Relaxed structures: ZnSiN2

The amount of C in strained ZnSiN2 was varied, by putting it in place of one N atom (next to 1 Si) in cells of 28, 16 and 8 atoms. In each cell the atoms and the lattice normal to the strained plane relaxed.

C substituting for N (next to 1 Si) in ZnSiN2 (R3m), under -1.2% of biaxial strain in the (0001) plane (on the ordered crystal's own axes), 7.14% C, spin-polarized, relaxed in PBEsol (Quantum ESPRESSO):
{"group": "R3", "cell": {"a": 7.995, "c": 15.669}, "sites": [["C", "3a", 0, 0, 0.0985], ["N", "3a", 0, 0, 0.5818], ["N", "9b", 0.048, 0.807, 0.2504], ["N", "9b", 0.0482, 0.8115, 0.7687], ["N", "9b", 0.1412, 0.4269, 0.5811], ["N", "9b", 0.144, 0.4299, 0.1014], ["Si", "3a", 0, 0, 0.2088], ["Si", "9b", 0.0477, 0.8095, 0.8746], ["Si", "9b", 0.1432, 0.428, 0.2073], ["Zn", "3a", 0, 0, 0.715], ["Zn", "9b", 0.0479, 0.8078, 0.383], ["Zn", "9b", 0.1424, 0.4283, 0.7156]]}

C substituting for N (next to 1 Si) in ZnSiN2 (R3m), under -1.2% of biaxial strain in the (0001) plane (on the ordered crystal's own axes), 12.5% C, spin-polarized, relaxed in PBEsol (Quantum ESPRESSO):
{"group": "R3m", "cell": {"a": 6.044, "c": 15.751}, "sites": [["C", "3a", 0, 0, 0.6172], ["N", "3a", 0, 0, 0.1315], ["N", "9b", 0.1668, 0.3337, 0.4654], ["N", "9b", 0.1674, 0.3348, 0.9452], ["Si", "3a", 0, 0, 0.507], ["Si", "9b", 0.0005, 0.5003, 0.5061], ["Zn", "3a", 0, 0, 0.9969], ["Zn", "9b", 0.001, 0.5005, 0.9992]]}

C substituting for N (next to 1 Si) in ZnSiN2 (R3m), under -1.2% of biaxial strain in the (0001) plane (on the ordered crystal's own axes), 25% C, relaxed in PBEsol (Quantum ESPRESSO):
8
Lattice="-1.5109 -2.6169 0 1.5109 -2.6169 0 1.5109 0.8723 10.6214" pbc="T T T"
C 0 -1.745 0.837
Si 0 -1.745 2.62
N 0 -3.489 3.277
Zn 1.511 -0.872 5.365
N 1.511 -2.617 6.174
Si 1.511 -2.617 7.825
N 0 -1.745 8.467
Zn 0 -1.745 10.576
